Relaxed structures: Ca5ZnIn4

The outermost plane of In on both faces of a (110) film of Ca5ZnIn4 was replaced by Al, Cd or Tl. The film has 30 atoms in its cell. They relaxed, at the in-plane lattice that an earlier step gave it.

A (110) film of Ca5ZnIn4, about 8 Å thick, relaxed in PBEsol:
30
Lattice="18.6517 0 0 0 5.3402 0 0 0 18.339" pbc="T T F"
Ca 0 2.67 6.41
Ca 3.752 2.67 6.363
Ca 14.9 2.67 6.363
In 1.906 0 6.506
In 5.586 0 6.514
In 13.066 0 6.514
In 16.746 0 6.506
Ca 7.5 2.67 6.536
Ca 11.151 2.67 6.536
Zn 9.326 0 6.755
Ca 0 0 9.17
Ca 3.742 0 9.17
Ca 7.526 0 9.17
Ca 11.126 0 9.17
Ca 14.91 0 9.17
In 1.887 2.67 9.17
In 5.57 2.67 9.17
Zn 9.326 2.67 9.17
In 13.082 2.67 9.17
In 16.764 2.67 9.17
Zn 9.326 0 11.584
In 1.906 0 11.833
In 5.586 0 11.825
In 13.066 0 11.825
In 16.746 0 11.833
Ca 7.5 2.67 11.803
Ca 11.151 2.67 11.803
Ca 0 2.67 11.929
Ca 3.752 2.67 11.976
Ca 14.9 2.67 11.976

A (110) film of Ca5ZnIn4, about 8 Å thick, relaxed in r2SCAN:
30
Lattice="18.6517 0 0 0 5.3402 0 0 0 18.339" pbc="T T F"
Ca 3.757 2.67 6.317
Ca 14.895 2.67 6.317
Ca 0 2.67 6.362
In 1.917 0 6.457
In 5.588 0 6.457
In 13.063 0 6.457
In 16.735 0 6.457
Ca 7.499 2.67 6.491
Ca 11.153 2.67 6.491
Zn 9.326 0 6.725
Ca 0 0 9.17
Ca 3.752 0 9.17
Ca 7.526 0 9.17
Ca 11.125 0 9.17
Ca 14.9 0 9.17
In 1.891 2.67 9.17
In 5.585 2.67 9.17
Zn 9.326 2.67 9.17
In 13.067 2.67 9.17
In 16.761 2.67 9.17
Zn 9.326 0 11.614
Ca 7.499 2.67 11.848
Ca 11.153 2.67 11.848
In 1.917 0 11.882
In 5.588 0 11.882
In 13.063 0 11.882
In 16.735 0 11.882
Ca 0 2.67 11.977
Ca 3.757 2.67 12.022
Ca 14.895 2.67 12.022

A (110) film of Ca5ZnIn4, about 8 Å thick, with Al for the outermost In, relaxed in PBEsol:
30
Lattice="18.6517 0 0 0 5.3402 0 0 0 18.6138" pbc="T T F"
Ca 3.718 2.67 6.507
Ca 14.934 2.67 6.507
Ca 0 2.67 6.576
Al 1.997 0 6.727
Al 16.655 0 6.727
Ca 7.444 2.67 6.707
Ca 11.208 2.67 6.707
Al 5.445 0 6.762
Al 13.207 0 6.762
Zn 9.326 0 6.919
Ca 0 0 9.307
Ca 3.701 0 9.307
Ca 7.469 0 9.307
Ca 11.183 0 9.307
Ca 14.951 0 9.307
In 1.902 2.67 9.307
In 5.495 2.67 9.307
Zn 9.326 2.67 9.307
In 13.157 2.67 9.307
In 16.749 2.67 9.307
Zn 9.326 0 11.695
Al 1.997 0 11.886
Al 5.445 0 11.852
Al 13.207 0 11.852
Al 16.655 0 11.886
Ca 7.444 2.67 11.907
Ca 11.208 2.67 11.907
Ca 0 2.67 12.038
Ca 3.718 2.67 12.106
Ca 14.934 2.67 12.106

A (110) film of Ca5ZnIn4, about 8 Å thick, with Al for the outermost In, relaxed in r2SCAN:
30
Lattice="18.6517 0 0 0 5.3402 0 0 0 18.6138" pbc="T T F"
Ca 0 2.67 6.525
Ca 3.725 2.67 6.466
Ca 14.927 2.67 6.466
Al 2.075 0 6.663
Al 5.402 0 6.706
Al 13.25 0 6.706
Al 16.577 0 6.663
Ca 7.438 2.67 6.66
Ca 11.214 2.67 6.66
Zn 9.326 0 6.876
Ca 0 0 9.307
Ca 3.709 0 9.307
Ca 7.466 0 9.307
Ca 11.185 0 9.307
Ca 14.943 0 9.307
In 1.907 2.67 9.307
In 5.507 2.67 9.307
Zn 9.326 2.67 9.307
In 13.144 2.67 9.307
In 16.744 2.67 9.307
Zn 9.326 0 11.738
Al 5.402 0 11.908
Al 13.25 0 11.908
Al 2.075 0 11.951
Al 16.577 0 11.951
Ca 7.438 2.67 11.954
Ca 11.214 2.67 11.954
Ca 0 2.67 12.089
Ca 3.725 2.67 12.148
Ca 14.927 2.67 12.148

A (110) film of Ca5ZnIn4, about 8 Å thick, with Cd for the outermost In, relaxed in PBEsol:
30
Lattice="18.6517 0 0 0 5.3402 0 0 0 18.6138" pbc="T T F"
Ca 0 2.67 6.593
Ca 3.758 2.67 6.567
Ca 14.894 2.67 6.567
Cd 1.879 0 6.737
Cd 5.653 0 6.749
Cd 12.999 0 6.749
Cd 16.772 0 6.737
Ca 7.534 2.67 6.706
Ca 11.117 2.67 6.706
Zn 9.326 0 6.876
Ca 0 0 9.307
Ca 3.755 0 9.307
Ca 7.552 0 9.307
Ca 11.1 0 9.307
Ca 14.897 0 9.307
In 1.897 2.67 9.307
In 5.599 2.67 9.307
Zn 9.326 2.67 9.307
In 13.053 2.67 9.307
In 16.755 2.67 9.307
Zn 9.326 0 11.738
Cd 1.879 0 11.877
Cd 5.653 0 11.865
Cd 12.999 0 11.865
Cd 16.772 0 11.877
Ca 7.534 2.67 11.908
Ca 11.117 2.67 11.908
Ca 0 2.67 12.021
Ca 3.758 2.67 12.047
Ca 14.894 2.67 12.047

A (110) film of Ca5ZnIn4, about 8 Å thick, with Cd for the outermost In, relaxed in r2SCAN:
30
Lattice="18.6517 0 0 0 5.3402 0 0 0 18.6138" pbc="T T F"
Ca 0 2.67 6.546
Ca 3.757 2.67 6.519
Ca 14.894 2.67 6.519
Cd 1.881 0 6.685
Cd 5.654 0 6.699
Cd 12.998 0 6.699
Cd 16.771 0 6.685
Ca 7.538 2.67 6.665
Ca 11.114 2.67 6.665
Zn 9.326 0 6.843
Ca 0 0 9.307
Ca 3.757 0 9.307
Ca 7.556 0 9.307
Ca 11.096 0 9.307
Ca 14.895 0 9.307
In 1.895 2.67 9.307
In 5.609 2.67 9.307
Zn 9.326 2.67 9.307
In 13.043 2.67 9.307
In 16.756 2.67 9.307
Zn 9.326 0 11.771
Cd 1.881 0 11.928
Cd 5.654 0 11.915
Cd 12.998 0 11.915
Cd 16.771 0 11.928
Ca 7.538 2.67 11.949
Ca 11.114 2.67 11.949
Ca 0 2.67 12.068
Ca 3.757 2.67 12.095
Ca 14.894 2.67 12.095

A (110) film of Ca5ZnIn4, about 8 Å thick, with Tl for the outermost In, relaxed in PBEsol:
30
Lattice="18.6517 0 0 0 5.3402 0 0 0 18.6138" pbc="T T F"
Ca 3.759 2.67 6.514
Ca 14.892 2.67 6.514
Tl 1.891 0 6.626
Tl 5.621 0 6.615
Tl 13.03 0 6.615
Tl 16.761 0 6.626
Ca 0 2.67 6.555
Ca 7.511 2.67 6.67
Ca 11.14 2.67 6.67
Zn 9.326 0 6.892
Ca 0 0 9.307
Ca 3.755 0 9.307
Ca 7.533 0 9.307
Ca 11.119 0 9.307
Ca 14.896 0 9.307
In 1.885 2.67 9.307
In 5.59 2.67 9.307
Zn 9.326 2.67 9.307
In 13.062 2.67 9.307
In 16.766 2.67 9.307
Zn 9.326 0 11.722
Ca 7.511 2.67 11.943
Ca 11.14 2.67 11.943
Tl 1.891 0 11.988
Tl 5.621 0 11.999
Tl 13.03 0 11.999
Tl 16.761 0 11.988
Ca 0 2.67 12.059
Ca 3.759 2.67 12.099
Ca 14.892 2.67 12.099

A (110) film of Ca5ZnIn4, about 8 Å thick, with Tl for the outermost In, relaxed in r2SCAN:
30
Lattice="18.6517 0 0 0 5.3402 0 0 0 18.6138" pbc="T T F"
Ca 0 2.67 6.519
Ca 3.762 2.67 6.474
Ca 14.889 2.67 6.474
Tl 1.892 0 6.574
Tl 5.625 0 6.561
Tl 13.027 0 6.561
Tl 16.76 0 6.574
Ca 7.507 2.67 6.629
Ca 11.145 2.67 6.629
Zn 9.326 0 6.862
Ca 0 0 9.307
Ca 3.761 0 9.307
Ca 7.531 0 9.307
Ca 11.12 0 9.307
Ca 14.891 0 9.307
In 1.892 2.67 9.307
In 5.6 2.67 9.307
Zn 9.326 2.67 9.307
In 13.052 2.67 9.307
In 16.76 2.67 9.307
Zn 9.326 0 11.751
Tl 1.892 0 12.04
Tl 16.76 0 12.04
Ca 7.507 2.67 11.985
Ca 11.145 2.67 11.985
Tl 5.625 0 12.052
Tl 13.027 0 12.052
Ca 0 2.67 12.095
Ca 3.762 2.67 12.14
Ca 14.889 2.67 12.14
